Relaxed structures: NbVMn2

Films of NbVMn2 with (110) faces were cut to different thicknesses. Each has the bulk's composition, and bare surfaces. The in-plane lattice was held at the bulk's, and all atoms relaxed.

The (110) surface of NbVMn2 (P4/mmm), 4.1 Å film, spin-polarized, relaxed in PBEsol (doubtful):
8
Lattice="5.8921 0 0 0 4.1482 0 0 0 15.0741" pbc="T T F"
Nb 0 2.074 6.381
V 2.946 2.074 6.578
Mn 1.527 0 6.712
Mn 4.366 0 6.712
Mn 1.527 2.074 8.362
Mn 4.366 2.074 8.362
V 2.946 0 8.496
Nb 0 0 8.693

The (110) surface of NbVMn2 (P4/mmm), 4.1 Å film, spin-polarized, relaxed in r2SCAN (doubtful):
8
Lattice="5.9228 0 0 0 4.1817 0 0 0 15.0741" pbc="T T F"
Nb 0 2.091 6.285
V 2.961 2.091 6.403
Mn 1.52 0 6.627
Mn 4.403 0 6.627
Mn 1.52 2.091 8.447
Mn 4.403 2.091 8.447
V 2.961 0 8.671
Nb 0 0 8.789

The (110) surface of NbVMn2 (P4/mmm), 6.2 Å film, spin-polarized, relaxed in PBEsol (doubtful):
12
Lattice="5.8921 0 0 0 4.1482 0 0 0 17.1482" pbc="T T F"
Nb 0 2.074 6.332
Mn 1.551 0 6.63
Mn 4.341 0 6.63
V 2.946 2.074 6.588
Nb 0 0 8.574
V 2.946 0 8.574
Mn 1.52 2.074 8.574
Mn 4.372 2.074 8.574
Mn 1.551 0 10.518
Mn 4.341 0 10.518
V 2.946 2.074 10.56
Nb 0 2.074 10.817

The (110) surface of NbVMn2 (P4/mmm), 6.2 Å film, spin-polarized, relaxed in r2SCAN (doubtful):
12
Lattice="5.9228 0 0 0 4.1817 0 0 0 17.1482" pbc="T T F"
Nb 0 2.091 6.128
V 2.961 2.091 6.372
Mn 1.524 0 6.499
Mn 4.399 0 6.499
Nb 0 0 8.574
V 2.961 0 8.574
Mn 1.507 2.091 8.574
Mn 4.415 2.091 8.574
Mn 1.524 0 10.65
Mn 4.399 0 10.65
V 2.961 2.091 10.777
Nb 0 2.091 11.021

The (110) surface of NbVMn2 (P4/mmm), 8.3 Å film, spin-polarized, relaxed in PBEsol (doubtful):
16
Lattice="5.8921 0 0 0 4.1482 0 0 0 19.2223" pbc="T T F"
Nb 0 2.074 6.342
Mn 1.565 0 6.649
Mn 4.327 0 6.649
V 2.946 2.074 6.611
Nb 0 0 8.542
V 2.946 0 8.586
Mn 1.537 2.074 8.56
Mn 4.356 2.074 8.56
V 2.946 2.074 10.637
Mn 1.537 0 10.663
Mn 4.356 0 10.663
Nb 0 2.074 10.681
V 2.946 0 12.612
Mn 1.565 2.074 12.573
Mn 4.327 2.074 12.573
Nb 0 0 12.881

The (110) surface of NbVMn2 (P4/mmm), 8.3 Å film, spin-polarized, relaxed in r2SCAN (doubtful):
16
Lattice="5.9228 0 0 0 4.1817 0 0 0 19.2223" pbc="T T F"
Nb 0 2.091 6.081
V 2.961 2.091 6.325
Mn 1.538 0 6.435
Mn 4.385 0 6.435
Nb 0 0 8.485
V 2.961 0 8.528
Mn 1.519 2.091 8.489
Mn 4.403 2.091 8.489
Mn 1.519 0 10.733
Mn 4.403 0 10.733
Nb 0 2.091 10.737
V 2.961 2.091 10.694
Mn 1.538 2.091 12.788
Mn 4.385 2.091 12.788
V 2.961 0 12.897
Nb 0 0 13.141
